Tetragonal Cd2HgSSe2 from first principles

The starting structure is that of CdSe (F-43m), with 1/3 of the Se replaced by S and 1/3 of the Cd replaced by Hg in one ordered arrangement.

VASP relaxed the cell in PBEsol, with PBE PAW potentials (S, Se, Cd, Hg), a 450 eV cutoff, Gaussian smearing of 0.02 eV. That geometry also served for the hybrid HSE06@PBE (GPAW) and r2SCAN (VASP). A copy was also relaxed with the machine-learned potential PET-OMat-S.

Computing times, on virtual CPUs of a shared server
Method | k-points | One run
PBEsol (VASP) | 6×6×6 | not given
r2SCAN (VASP) | 6×6×6 | not given
HSE06@PBE (GPAW) | 4×4×4 | 14 min on 2 CPUs
PET-OMat-S | n/a | under 1 s on 1 CPU
One run is the wall time to compute the 6-atom cell from scratch, at fixed geometry with those k-points, plus any analysis of its bands, orbitals and charges, which differs between methods.

Spin-orbit coupling is left out of the properties listed below, though the crystal holds Hg. The formation energy's elemental references include the S8 molecule.

Band gap (eV): PBEsol gives 0.03, HSE06@PBE gives 0.93, r2SCAN gives 0.53
Formation energy (eV/atom): PBEsol gives −0.450, PET-OMat-S gives −0.479
Volume per atom (Å³): PBEsol gives 27.30, PET-OMat-S gives 28.91
Bulk modulus (GPa): PBEsol gives 55, PET-OMat-S gives 45
Harmonic-mean electron mass (m_e): r2SCAN gives 0.061
Harmonic-mean hole mass (m_e): r2SCAN gives 0.16

The PBEsol gap is so narrow that the bands may be crossed or inverted.

At 0 K, PBEsol finds no imaginary vibration at the zone centre.

The crystal is tetragonal (I-4m2). Its primitive cell in extended XYZ format, in Å:
6
Lattice="0 -4.2644 0 -4.2644 0 0 2.1322 -2.1322 -9.0077" pbc="T T T"
S 0 -2.132 -4.504
Se -2.132 -4.264 -7.435
Se -2.132 -4.264 -1.573
Cd 0 -4.264 -5.896
Cd -2.132 -2.132 -3.112
Hg 0 0 0

Cd has 2 S at 2.55 and 2 Se at 2.63 Å; Hg has 4 Se at 2.65 Å.